Relaxed structures: B

Hydrostatic pressure was applied to B. The atoms and the lattice relaxed at each pressure.

B (R-3m), relaxed in PBEsol (GPAW):
{"group": "R-3m", "cell": {"a": 4.873, "c": 12.493}, "sites": [["B", "18h", 0.0615, 0.5307, 0.309], ["B", "18h", 0.0954, 0.5477, 0.5584]]}

B (R-3m), relaxed in PBE+D3 (VASP):
{"group": "R-3m", "cell": {"a": 4.881, "c": 12.507}, "sites": [["B", "18h", 0.061, 0.5305, 0.309], ["B", "18h", 0.0956, 0.5478, 0.5582]]}

B (R-3m), at 2.5 GPa, relaxed in PBEsol (GPAW):
{"group": "R-3m", "cell": {"a": 4.854, "c": 12.45}, "sites": [["B", "18h", 0.0621, 0.5311, 0.3089], ["B", "18h", 0.0951, 0.5475, 0.5584]]}

B (R-3m), at 2.5 GPa, relaxed in PBE+D3 (VASP):
{"group": "R-3m", "cell": {"a": 4.861, "c": 12.464}, "sites": [["B", "18h", 0.0616, 0.5308, 0.3089], ["B", "18h", 0.0953, 0.5477, 0.5583]]}

B (R-3m), at 5 GPa, relaxed in PBEsol (GPAW):
{"group": "R-3m", "cell": {"a": 4.836, "c": 12.409}, "sites": [["B", "18h", 0.0627, 0.5313, 0.3088], ["B", "18h", 0.0948, 0.5474, 0.5584]]}

B (R-3m), at 5 GPa, relaxed in PBE+D3 (VASP):
{"group": "R-3m", "cell": {"a": 4.843, "c": 12.423}, "sites": [["B", "18h", 0.0622, 0.5311, 0.3089], ["B", "18h", 0.095, 0.5475, 0.5583]]}

B (R-3m), at 7.5 GPa, relaxed in PBEsol (GPAW):
{"group": "R-3m", "cell": {"a": 4.819, "c": 12.37}, "sites": [["B", "18h", 0.0632, 0.5316, 0.3087], ["B", "18h", 0.0946, 0.5473, 0.5585]]}

B (R-3m), at 7.5 GPa, relaxed in PBE+D3 (VASP):
{"group": "R-3m", "cell": {"a": 4.825, "c": 12.383}, "sites": [["B", "18h", 0.0628, 0.5314, 0.3088], ["B", "18h", 0.0948, 0.5474, 0.5583]]}

B (R-3m), at 10 GPa, relaxed in PBEsol (GPAW):
{"group": "R-3m", "cell": {"a": 4.802, "c": 12.332}, "sites": [["B", "18h", 0.0637, 0.5319, 0.3087], ["B", "18h", 0.0944, 0.5472, 0.5585]]}

B (R-3m), at 10 GPa, relaxed in PBE+D3 (VASP):
{"group": "R-3m", "cell": {"a": 4.808, "c": 12.345}, "sites": [["B", "18h", 0.0633, 0.5317, 0.3087], ["B", "18h", 0.0946, 0.5473, 0.5584]]}
